Ga5PSb4 (P4/mmm)

Ga5PSb4 was derived from In5AsSb4 (P4/mmm; itself made from InSb by substitution) by replacing In by Ga, then replacing As by P.

Our DFT code relaxed the cell in r2SCAN, with our DFT code's soft PAW datasets, plane waves to 500 eV, Gaussian smearing of 0.1 eV. A copy was also relaxed with LDA (our DFT code) and the machine-learned potential PET-OMAD-S.

Computing times, on virtual CPUs of a shared Intel Xeon (Granite Rapids) server
Method | k-points | One run
r2SCAN (our DFT code) | 10×10×2 | 3 min on 1 CPU
r2SCAN (VASP) | 10×10×2 | not given
LDA (our DFT code) | 10×10×2 | 2.3 min on 1 CPU
SCAN (VASP) | 10×10×2 | not given
PET-OMAD-S | n/a | under 1 s on 1 CPU
One run is the wall time to compute the 10-atom cell from scratch, at fixed geometry with those k-points, plus any analysis of its bands, orbitals and charges, which differs between methods.

A machine-learned potential finds that this structure, once disturbed, distorts and gains at least 156 meV per atom. The density of states is a broadened average over interpolated bands, and can be 20% or more from the value at the Fermi level itself. The formation energy's elemental references include orthorhombic P.

The crystal is tetragonal, P4/mmm (No. 123), with a = 3.628 Å, c = 16.518 Å. Its sites are P 1c (1/2, 1/2, 0); Ga 2g (0, 0, 0.0791), 2g (0, 0, 0.2916), 1b (0, 0, 1/2); Sb 2h (1/2, 1/2, 0.1802), 2h (1/2, 1/2, 0.3925).

Property | Method and value
Formation energy (eV/atom) | r2SCAN gives 0.295, LDA gives 0.159, PET-OMAD-S gives 0.146
Volume per atom (Å³) | r2SCAN gives 21.74, LDA gives 20.46, PET-OMAD-S gives 21.37
Density of states at E_F (states/eV per atom) | r2SCAN gives 0.45, LDA gives 0.46

It has no band gap in r2SCAN, and the states at the Fermi level are mainly Sb p and Ga p. With 13×13×3 k-points in place of 10×10×2, r2SCAN gives a density of states at E_F of 0.49 states/eV per atom.

At 0 K, PET-OMAD-S finds it unstable, with imaginary vibration at the zone centre (down to 67i cm⁻¹). In r2SCAN it is unstable against its elements.